PdNi (C2/m)

The starting structure is that of Ni (Fm-3m), with 1/2 of the Ni replaced by Pd in one ordered arrangement.

Method
We optimised the atoms and lattice with plane-wave PBEsol in Quantum ESPRESSO, keeping the symmetry. We then ran r2SCAN (our DFT code) on the result. For comparison we relaxed it with the machine-learned potential MACE-MPA-0.

Computing times, on virtual CPUs of a shared Intel Xeon (Granite Rapids) server
Method | k-points | One run
PBEsol (Quantum ESPRESSO) | 15×15×4 | 11 min on 16 CPUs
r2SCAN (our DFT code) | 15×15×4 | not given
MACE-MPA-0 | n/a | under 1 s on 1 CPU
One run is the wall time to compute the 8-atom cell from scratch, at fixed geometry with those k-points, plus any analysis of its bands, orbitals and charges, which differs between methods.

The density of states is a broadened average over interpolated bands, and can be 20% or more from the value at the Fermi level itself. Bulk PdNi was computed with parallel spins. At its relaxed geometry under PBEsol, one antiparallel start ends about 50 meV per magnetic atom higher, and no other order was tried. The k-mesh alone can make changes of about 3% in the density of states, so its trend here is hardly resolved.

Properties
Property | Method and value
Formation energy (eV/atom) | PBEsol gives 0.035, MACE-MPA-0 gives 0.034
Spin moment per atom (μB) | PBEsol gives 0.53, r2SCAN gives 0.56
Volume per atom (Å³) | PBEsol gives 12.63, MACE-MPA-0 gives 13.29
Bulk modulus (GPa) | MACE-MPA-0 gives 171
Density of states at E_F (states/eV per atom) | PBEsol gives 1.55, r2SCAN gives 0.92

It has no band gap in PBEsol, and the states at the Fermi level are mainly Ni d and Pd d.

Experiment
A sample of this composition has been made, with a cell that fits Fm-3m (quoted by Loria et al., 2018).

Stability
At 0 K, MACE-MPA-0 finds no imaginary vibration in a supercell of 32 atoms. In PBEsol it is unstable against its elements.

Structure
The crystal is monoclinic (C2/m). Its primitive cell in POSCAR format:
PdNi
1.0
4.3772 -1.3327 -0.1013
4.3772 1.3327 -0.1013
-1.7996 0 8.7047
Ni Pd
4 4
Direct
0.7537 0.7537 0.1159
0.4853 0.4853 0.2426
0.5147 0.5147 0.7574
0.2463 0.2463 0.8841
0 0 0
0.2368 0.2368 0.3564
0 0 0.5
0.7632 0.7632 0.6436